Relaxed structures: Ta4Nb3C7

Biaxial strain was applied to Ta4Nb3C7 in the (0001) plane. Positive strain is tensile. Indices refer to the conventional cell of the ordered crystal (R-3m). On the cubic axes of the simpler crystal in which Nb and Ta aren't told apart, (0001) is of the type {111}. The atoms and the rest of the lattice relaxed, so that the only stress is the imposed one.

Ta4Nb3C7 (R-3m), relaxed in PBE:
{"group": "R-3m", "cell": {"a": 3.168, "c": 54.313}, "sites": [["C", "3a", 0, 0, 0], ["C", "6c", 0, 0, 0.1425], ["C", "6c", 0, 0, 0.2854], ["C", "6c", 0, 0, 0.4286], ["Nb", "3b", 0, 0, 0.5], ["Nb", "6c", 0, 0, 0.3571], ["Ta", "6c", 0, 0, 0.0714], ["Ta", "6c", 0, 0, 0.2141]]}

Ta4Nb3C7 (R-3m), -2% biaxial strain in the (0001) plane, relaxed in PBE:
{"group": "R-3m", "cell": {"a": 3.105, "c": 55.084}, "sites": [["C", "3a", 0, 0, 0], ["C", "6c", 0, 0, 0.1426], ["C", "6c", 0, 0, 0.2854], ["C", "6c", 0, 0, 0.4286], ["Nb", "3b", 0, 0, 0.5], ["Nb", "6c", 0, 0, 0.3571], ["Ta", "6c", 0, 0, 0.0714], ["Ta", "6c", 0, 0, 0.2142]]}

Ta4Nb3C7 (R-3m), -1% biaxial strain in the (0001) plane, relaxed in PBE:
{"group": "R-3m", "cell": {"a": 3.136, "c": 54.696}, "sites": [["C", "3a", 0, 0, 0], ["C", "6c", 0, 0, 0.1425], ["C", "6c", 0, 0, 0.2854], ["C", "6c", 0, 0, 0.4286], ["Nb", "3b", 0, 0, 0.5], ["Nb", "6c", 0, 0, 0.3571], ["Ta", "6c", 0, 0, 0.0714], ["Ta", "6c", 0, 0, 0.2142]]}

Ta4Nb3C7 (R-3m), +1% biaxial strain in the (0001) plane, relaxed in PBE:
{"group": "R-3m", "cell": {"a": 3.2, "c": 53.935}, "sites": [["C", "3a", 0, 0, 0], ["C", "6c", 0, 0, 0.1425], ["C", "6c", 0, 0, 0.2854], ["C", "6c", 0, 0, 0.4286], ["Nb", "3b", 0, 0, 0.5], ["Nb", "6c", 0, 0, 0.3571], ["Ta", "6c", 0, 0, 0.0713], ["Ta", "6c", 0, 0, 0.2141]]}

Ta4Nb3C7 (R-3m), +2% biaxial strain in the (0001) plane, relaxed in PBE:
{"group": "R-3m", "cell": {"a": 3.231, "c": 53.554}, "sites": [["C", "3a", 0, 0, 0], ["C", "6c", 0, 0, 0.1425], ["C", "6c", 0, 0, 0.2853], ["C", "6c", 0, 0, 0.4286], ["Nb", "3b", 0, 0, 0.5], ["Nb", "6c", 0, 0, 0.3571], ["Ta", "6c", 0, 0, 0.0713], ["Ta", "6c", 0, 0, 0.2141]]}

Ta4Nb3C7 (R-3m), +2% biaxial strain in the (0001) plane, other dimensions held, relaxed in PBE:
{"group": "R-3m", "cell": {"a": 3.231, "c": 54.313}, "sites": [["C", "3a", 0, 0, 0], ["C", "6c", 0, 0, 0.1425], ["C", "6c", 0, 0, 0.2853], ["C", "6c", 0, 0, 0.4286], ["Nb", "3b", 0, 0, 0.5], ["Nb", "6c", 0, 0, 0.3571], ["Ta", "6c", 0, 0, 0.0713], ["Ta", "6c", 0, 0, 0.2141]]}
